Relaxed structures: Mn3B4

Biaxial strain was applied to Mn3B4 in the (100) plane. Positive strain is tensile. The atoms and the rest of the lattice relaxed, so that the only stress is the imposed one.

Mn3B4 (Immm), -0.8% biaxial strain in the (100) plane, spin-polarized, relaxed in PBEsol (GPAW):
{"group": "Immm", "cell": {"a": 2.915, "b": 2.952, "c": 12.53}, "sites": [["B", "4i", 0, 0, 0.4324], ["B", "4j", 0, 0.5, 0.1446], ["Mn", "2a", 0, 0, 0], ["Mn", "4j", 0, 0.5, 0.3144]]}

Mn3B4 (Immm), -1.6% biaxial strain in the (100) plane, spin-polarized, relaxed in PBEsol (GPAW):
{"group": "Immm", "cell": {"a": 2.892, "b": 2.972, "c": 12.429}, "sites": [["B", "4i", 0, 0, 0.4322], ["B", "4j", 0, 0.5, 0.1451], ["Mn", "2a", 0, 0, 0], ["Mn", "4j", 0, 0.5, 0.3148]]}

Mn3B4 (Immm), -2.4% biaxial strain in the (100) plane, spin-polarized, relaxed in PBEsol (GPAW):
{"group": "Immm", "cell": {"a": 2.868, "b": 2.992, "c": 12.328}, "sites": [["B", "4i", 0, 0, 0.4321], ["B", "4j", 0, 0.5, 0.1458], ["Mn", "2a", 0, 0, 0], ["Mn", "4j", 0, 0.5, 0.3152]]}

Mn3B4 (Immm), -2.4% biaxial strain in the (100) plane, other dimensions held, spin-polarized, relaxed in PBEsol (GPAW):
{"group": "Immm", "cell": {"a": 2.868, "b": 2.932, "c": 12.328}, "sites": [["B", "4i", 0, 0, 0.4323], ["B", "4j", 0, 0.5, 0.1453], ["Mn", "2a", 0, 0, 0], ["Mn", "4j", 0, 0.5, 0.3149]]}
